Relaxed structures: PtSnS

In PtSnS, one S atom in 8 was replaced by N, As or Te. All runs used one cell of 24 atoms, in which the atoms and the lattice relaxed.

N substituting for S in PtSnS (P213), 1 in 8, relaxed in PBEsol (VASP):
{"group": "R3", "cell": {"a": 8.547, "c": 21.103}, "sites": [["N", "3a", 0, 0, 0.6934], ["Pt", "3a", 0, 0, 0.4915], ["Pt", "3a", 0, 0, 0.9923], ["Pt", "9b", 0.1555, 0.3417, 0.8361], ["Pt", "9b", 0.1619, 0.3561, 0.3373], ["S", "3a", 0, 0, 0.193], ["S", "9b", 0.0855, 0.411, 0.1029], ["S", "9b", 0.0873, 0.4139, 0.6032], ["Sn", "3a", 0, 0, 0.3137], ["Sn", "3a", 0, 0, 0.7957], ["Sn", "9b", 0.0004, 0.7494, 0.063], ["Sn", "9b", 0.0054, 0.7547, 0.5643]]}

As substituting for S in PtSnS (P213), 1 in 8, relaxed in PBEsol (VASP):
{"group": "R3", "cell": {"a": 8.679, "c": 21.152}, "sites": [["As", "3a", 0, 0, 0.6886], ["Pt", "3a", 0, 0, 0.4926], ["Pt", "3a", 0, 0, 0.9931], ["Pt", "9b", 0.1543, 0.3404, 0.3354], ["Pt", "9b", 0.1568, 0.3433, 0.8367], ["S", "3a", 0, 0, 0.189], ["S", "9b", 0.0866, 0.4126, 0.103], ["S", "9b", 0.0871, 0.4129, 0.6034], ["Sn", "3a", 0, 0, 0.3095], ["Sn", "3a", 0, 0, 0.8116], ["Sn", "9b", 0.0044, 0.7512, 0.0635], ["Sn", "9b", 0.0054, 0.7533, 0.5632]]}

Te substituting for S in PtSnS (P213), 1 in 8, relaxed in PBEsol (VASP):
{"group": "R3", "cell": {"a": 8.761, "c": 21.15}, "sites": [["Pt", "3a", 0, 0, 0.4937], ["Pt", "3a", 0, 0, 0.9931], ["Pt", "9b", 0.0025, 0.4879, 0.0012], ["Pt", "9b", 0.1579, 0.3433, 0.8358], ["S", "3a", 0, 0, 0.1869], ["S", "9b", 0.0864, 0.411, 0.6033], ["S", "9b", 0.0883, 0.4146, 0.1034], ["Sn", "3a", 0, 0, 0.307], ["Sn", "3a", 0, 0, 0.8213], ["Sn", "9b", 0.0046, 0.7507, 0.5623], ["Sn", "9b", 0.0098, 0.7552, 0.0631], ["Te", "3a", 0, 0, 0.691]]}
